Trigonal ScMoSnN from first principles

ScMoSnN was modelled from ScTiSnN (P-3m1) by replacing Ti by Mo.

Structure relaxed by r2SCAN in our DFT code. Relaxed separately: the hybrid HSE06 (our DFT code), PBEsol (our DFT code) and the hybrid HSE12+SOC (our DFT code).

Computing times, on virtual CPUs of a shared AMD EPYC server
Method | k-points | One run
r2SCAN (our DFT code) | 13×13×3 | 46 s on 1 CPU
PBEsol (our DFT code) | 13×13×3 | 31 s on 1 CPU
r2SCAN-L (VASP) | 13×13×3 | not given
r2SCAN+SOC (our DFT code) | 13×13×3 | 1.7 min on 1 CPU
HSE06 (our DFT code) | 11×11×3 | 35 s on 6 CPUs
HSE12+SOC (our DFT code) | 11×11×3 | 2.9 min on 16 CPUs
PBEsol+DMFT (w2dynamics) | 14×14×4 | not given
One run is the wall time to compute the 8-atom cell from scratch, at fixed geometry with those k-points, plus any analysis of its bands, orbitals and charges, which differs between methods. DMFT's k-points and times are for primitive cells, which can have fewer atoms, and one run covers its bands and all the iterations of its loop.

HSE06 tends to make a metal's bands too wide and its moments too large, so a GGA is often nearer to measurement. HSE12+SOC tends to make a metal's bands too wide and its moments too large, so a GGA is often nearer to measurement. HSE12 is a refit of the screened hybrid HSE06, with more exact exchange. The density of states is a broadened average over interpolated bands, and can be 20% or more from the value at the Fermi level itself.

Property | Method and value
Formation energy (eV/atom) | r2SCAN gives −0.729, HSE06 gives −0.673, PBEsol gives −0.795
Volume per atom (Å³) | r2SCAN gives 15.84, HSE06 gives 15.64, PBEsol gives 15.47, HSE12+SOC gives 15.57
Bulk modulus (GPa) | PBEsol gives 150
Density of states at E_F (states/eV per atom) | r2SCAN gives 0.54, HSE06 gives 0.36, PBEsol gives 0.55, HSE12+SOC gives 0.34
Shear modulus (GPa) | PBEsol gives 65
Debye temperature from elasticity (K) | PBEsol gives 398
Highest phonon at Γ (cm⁻¹) | HSE06 gives 485, PBEsol gives 493

It has no band gap in r2SCAN, and the states at the Fermi level are mainly Mo d and Sc d. It has none in HSE06 or HSE12+SOC either. Dynamical mean-field theory (PBEsol+DMFT in w2dynamics; U = 3.7 eV and J = 0.53 eV on Mo d; a static U of 6 eV on N p) describes the paramagnet at 600 K. Such results depend on U and J, and some true Mott insulators stay metals. The paramagnet is a Fermi liquid. It has a mass enhancement of 1.1 and no large unscreened d moment.

At 0 K, PBEsol finds an imaginary vibration in a supercell of 400 atoms, which may only come from too few k-points, though HSE06 finds no imaginary vibration at the zone centre.

Trigonal, P-3m1 (No. 164), with a = 3.282 Å, c = 13.583 Å
N 1a (0, 0, 0), 1b (0, 0, 1/2)
Sc 2d (1/3, 2/3, 0.0872)
Mo 2d (1/3, 2/3, 0.4292)
Sn 2d (2/3, 1/3, 0.2651)